Relaxed structures: YTaO4

In YTaO4, every O atom was replaced by S or Se. Each began in the structure of YTaO4, and the atoms and the lattice relaxed within its symmetry.

YTaS4 (C2/c), relaxed in PBE (GPAW):
{"group": "C2/c", "cell": {"a": 7.879, "b": 13.532, "c": 6.124, "beta": 126.67}, "sites": [["S", "8f", 0.1316, 0.208, 0.6242], ["S", "8f", 0.2468, 0.4662, 0.765], ["Ta", "4e", 0, 0.0846, 0.75], ["Y", "4e", 0, 0.3693, 0.25]]}

YTaS4 (C2/c), relaxed in LDA (SIESTA):
{"group": "C2/c", "cell": {"a": 7.631, "b": 13.147, "c": 6.009, "beta": 126.33}, "sites": [["S", "8f", 0.1241, 0.21, 0.6138], ["S", "8f", 0.2441, 0.4649, 0.7628], ["Ta", "4e", 0, 0.0834, 0.75], ["Y", "4e", 0, 0.3696, 0.25]]}

YTaSe4 (C2/c), relaxed in PBE (GPAW):
{"group": "C2/c", "cell": {"a": 8.177, "b": 14.223, "c": 6.431, "beta": 126.24}, "sites": [["Se", "8f", 0.1277, 0.2085, 0.6167], ["Se", "8f", 0.2444, 0.4658, 0.7622], ["Ta", "4e", 0, 0.0833, 0.75], ["Y", "4e", 0, 0.3696, 0.25]]}

YTaSe4 (C2/c), relaxed in LDA (SIESTA):
{"group": "C2/c", "cell": {"a": 7.929, "b": 13.808, "c": 6.316, "beta": 125.93}, "sites": [["Se", "8f", 0.1204, 0.2102, 0.6062], ["Se", "8f", 0.2412, 0.4639, 0.76], ["Ta", "4e", 0, 0.0824, 0.75], ["Y", "4e", 0, 0.3701, 0.25]]}
